Relaxed structures: WReSnSe6

Biaxial strain was applied to WReSnSe6 in the (001) plane. Positive strain is tensile. Indices refer to the conventional cell of the ordered crystal (Cm). The atoms and the rest of the lattice relaxed, so that the only stress is the imposed one.

WReSnSe6 (Cm), -2% biaxial strain in the (001) plane, relaxed in PBE+D3(BJ) (VASP):
{"group": "Cm", "cell": {"a": 11.759, "b": 3.114, "c": 10.595, "beta": 105.69}, "sites": [["Re", "2a", 0.1871, 0.5, 0.3147], ["Se", "2a", 0.0142, 0, 0.2697], ["Se", "2a", 0.1508, 0.5, 0.5432], ["Se", "2a", 0.2463, 0, 0.1569], ["Se", "2a", 0.2527, 0.5, 0.8505], ["Se", "2a", 0.3533, 0, 0.4574], ["Se", "2a", 0.4855, 0.5, 0.724], ["Sn", "2a", 0.499, 0.5, 0.9949], ["W", "2a", 0.311, 0, 0.6887]]}

WReSnSe6 (Cm), -1% biaxial strain in the (001) plane, relaxed in PBE+D3(BJ) (VASP):
{"group": "Cm", "cell": {"a": 11.879, "b": 3.146, "c": 10.562, "beta": 106.0}, "sites": [["Re", "2a", 0.1866, 0.5, 0.3143], ["Se", "2a", 0.016, 0, 0.2712], ["Se", "2a", 0.1526, 0.5, 0.5442], ["Se", "2a", 0.245, 0, 0.1567], ["Se", "2a", 0.2537, 0.5, 0.8506], ["Se", "2a", 0.3518, 0, 0.4567], ["Se", "2a", 0.484, 0.5, 0.7224], ["Sn", "2a", 0.4987, 0.5, 0.9946], ["W", "2a", 0.3116, 0, 0.6893]]}

WReSnSe6 (Cm), +1% biaxial strain in the (001) plane, relaxed in PBE+D3(BJ) (VASP):
{"group": "Cm", "cell": {"a": 12.119, "b": 3.21, "c": 10.483, "beta": 106.47}, "sites": [["Re", "2a", 0.1858, 0.5, 0.3131], ["Se", "2a", 0.0198, 0, 0.2746], ["Se", "2a", 0.1563, 0.5, 0.5466], ["Se", "2a", 0.2425, 0, 0.1556], ["Se", "2a", 0.2559, 0.5, 0.8516], ["Se", "2a", 0.3483, 0, 0.4547], ["Se", "2a", 0.4804, 0.5, 0.7187], ["Sn", "2a", 0.4982, 0.5, 0.9941], ["W", "2a", 0.3128, 0, 0.6909]]}

WReSnSe6 (Cm), +2% biaxial strain in the (001) plane, relaxed in PBE+D3(BJ) (VASP):
{"group": "Cm", "cell": {"a": 12.239, "b": 3.241, "c": 10.44, "beta": 106.62}, "sites": [["Re", "2a", 0.1854, 0.5, 0.3125], ["Se", "2a", 0.0219, 0, 0.2766], ["Se", "2a", 0.1581, 0.5, 0.548], ["Se", "2a", 0.2411, 0, 0.1547], ["Se", "2a", 0.2573, 0.5, 0.8525], ["Se", "2a", 0.3464, 0, 0.4534], ["Se", "2a", 0.4785, 0.5, 0.7167], ["Sn", "2a", 0.4981, 0.5, 0.994], ["W", "2a", 0.3133, 0, 0.6916]]}

WReSnSe6 (Cm), +2% biaxial strain in the (001) plane, other dimensions held, relaxed in PBE+D3(BJ) (VASP):
{"group": "Cm", "cell": {"a": 12.239, "b": 3.241, "c": 10.542, "beta": 106.57}, "sites": [["Re", "2a", 0.1854, 0.5, 0.3135], ["Se", "2a", 0.0218, 0, 0.2757], ["Se", "2a", 0.158, 0.5, 0.5472], ["Se", "2a", 0.2412, 0, 0.1572], ["Se", "2a", 0.2573, 0.5, 0.85], ["Se", "2a", 0.3466, 0, 0.4543], ["Se", "2a", 0.4786, 0.5, 0.7178], ["Sn", "2a", 0.498, 0.5, 0.9939], ["W", "2a", 0.313, 0, 0.6904]]}
